Orthorhombic ZrPdAl2 from first principles

This crystal was derived from ZrRhAl2 (Cmcm) by replacing Rh by Pd.

Structure relaxed by r2SCAN in our DFT code. Relaxed separately: PBEsol (our DFT code).

Computing times, on virtual CPUs of a shared AMD EPYC server
Method | k-points | One run
r2SCAN (our DFT code) | 10×10×6 | 82 s on 1 CPU
PBEsol (our DFT code) | 10×10×6 | 35 s on 1 CPU
MGGAC (VASP) | 10×10×6 | not given
MS2 (GPAW) | 10×10×6 | not given
HSE06 (our DFT code) | 8×8×5 | 42 s on 6 CPUs
One run is the wall time to compute the 8-atom cell from scratch, at fixed geometry with those k-points, plus any analysis of its bands, orbitals and charges, which differs between methods.

The resistivity is only the part that phonons cause in a perfect, ordered crystal, by the Boltzmann equation with harmonic phonons and no thermal expansion. In tests, half of 74 compounds measured 1.1 to 2 times r2SCAN's value, or 1.2 to 2.1 times PBEsol's, in part from their defects. A quarter measured more, carbides often several times as much, and a few about a third less than was computed. The mean over directions is the inverse of the mean conductivity, and is near a polycrystal's value.

The crystal is orthorhombic (Cmcm). Its primitive cell in JSON:
{"lattice_angstrom": [[2.114, -4.9528, 0.0], [2.114, 4.9528, 0.0], [0.0, 0.0, 6.5107]], "species": ["Al", "Al", "Al", "Al", "Zr", "Zr", "Pd", "Pd"], "fractional": [[0.6319, 0.3681, 0.0488], [0.3681, 0.6319, 0.9512], [0.3681, 0.6319, 0.5488], [0.6319, 0.3681, 0.4512], [0.9277, 0.0723, 0.25], [0.0723, 0.9277, 0.75], [0.2077, 0.7923, 0.25], [0.7923, 0.2077, 0.75]]}

Property | Method and value
Formation energy (eV/atom) | r2SCAN gives −0.773, PBEsol gives −0.740
Volume per atom (Å³) | r2SCAN gives 17.04, PBEsol gives 16.79
Resistivity from phonons at 300 K (mean over directions), in μΩ cm | r2SCAN gives 24.7, PBEsol gives 25.0
Bulk modulus (GPa) | PBEsol gives 136

It has no band gap in r2SCAN. It has none in HSE06 either.

At 0 K, r2SCAN finds no imaginary vibration in a supercell of 256 atoms.